Relaxed structures: Cu2CdTiS4

Biaxial strain was applied to Cu2CdTiS4 in the (110) plane. Positive strain is tensile. Indices refer to the conventional cell of the ordered crystal (I-42m). On the tetragonal axes of the simpler crystal in which Ti and Cd aren't told apart, (110) is of the type {100}. The atoms and the rest of the lattice relaxed, so that the only stress is the imposed one.

Cu2CdTiS4 (I-42m), -0.75% biaxial strain in the (110) plane, relaxed in PBEsol:
{"group": "Fmm2", "cell": {"a": 7.632, "b": 7.754, "c": 10.476}, "sites": [["Cd", "4a", 0, 0, 0.9984], ["Cu", "8b", 0.25, 0.25, 0.2488], ["S", "8c", 0, 0.2313, 0.3654], ["S", "8d", 0.2318, 0, 0.6367], ["Ti", "4a", 0, 0, 0.4998]]}

Cu2CdTiS4 (I-42m), -1.5% biaxial strain in the (110) plane, relaxed in PBEsol:
{"group": "Fmm2", "cell": {"a": 7.574, "b": 7.82, "c": 10.396}, "sites": [["Cd", "4a", 0, 0, 0.9968], ["Cu", "8b", 0.25, 0.25, 0.2476], ["S", "8c", 0, 0.2312, 0.3663], ["S", "8d", 0.2323, 0, 0.6379], ["Ti", "4a", 0, 0, 0.4996]]}

Cu2CdTiS4 (I-42m), -2.25% biaxial strain in the (110) plane, relaxed in PBEsol:
{"group": "Fmm2", "cell": {"a": 7.516, "b": 7.886, "c": 10.317}, "sites": [["Cd", "4a", 0, 0, 0.005], ["Cu", "8b", 0.25, 0.25, 0.2535], ["S", "8c", 0, 0.2311, 0.6328], ["S", "8d", 0.2329, 0, 0.3609], ["Ti", "4a", 0, 0, 0.5006]]}

Cu2CdTiS4 (I-42m), -2.25% biaxial strain in the (110) plane, other dimensions held, relaxed in PBEsol:
{"group": "Fmm2", "cell": {"a": 7.516, "b": 7.689, "c": 10.317}, "sites": [["Cd", "4a", 0, 0, 0.0025], ["Cu", "8b", 0.25, 0.25, 0.2519], ["S", "8c", 0, 0.2318, 0.6348], ["S", "8d", 0.2329, 0, 0.362], ["Ti", "4a", 0, 0, 0.5001]]}
